Computed properties of ZnCuTe2 (P4/mmm)

ZnCuTe2 was built from CdMnTe2 (P4/mmm) by replacing Cd by Zn, then replacing Mn by Cu.

VASP relaxed the cell in PBEsol, with PBE PAW potentials (Cu, Zn, Te), a 500 eV cutoff, Gaussian smearing of 0.1 eV. A copy was also relaxed with the machine-learned potential MACE-MPA-0.

Computing times, on virtual CPUs of a shared server
Method | k-points | One run
PBEsol (VASP) | 10×6×6 | 3.2 min on 2 CPUs
TPSS (VASP) | 10×6×6 | 5.9 min on 4 CPUs
HSE06 (VASP) | 5×3×3 | 6.7 min on 8 CPUs
MACE-MPA-0 | n/a | under 1 s on 1 CPU
One run is the wall time to compute the 8-atom cell from scratch, at fixed geometry with those k-points, plus any analysis of its bands, orbitals and charges, which differs between methods.

A machine-learned potential finds that this structure, once disturbed, distorts and gains at least 60 meV per atom. The density of states is a broadened average over interpolated bands, and can be 20% or more from the value at the Fermi level itself.

Property | PBEsol | MACE-MPA-0
Formation energy (eV/atom) | −0.055 | −0.077
Volume per atom (Å³) | 21.11 | 22.20
Bulk modulus (GPa) | n/a | 55
Density of states within 0.4 eV of E_F (states/eV per atom) | 0.47 | n/a

It has no band gap in PBEsol, and the states at the Fermi level are mainly Te p and Cu d.

At 0 K, MACE-MPA-0 finds it unstable, with imaginary vibration at the zone centre (down to 49i cm⁻¹).

The crystal is tetragonal (P4/mmm). Its 8-atom cell in POSCAR format:
ZnCuTe2
1.0
0 -3.9069 0
-5.5327 0 -3.9069
5.5327 0 -3.9069
Cu Zn Te
2 2 4
Direct
0.5 0.5 0
0.5 0 0.5
0 0 0
0 0.5 0.5
0 0.75 0.25
0.5 0.75 0.75
0 0.25 0.75
0.5 0.25 0.25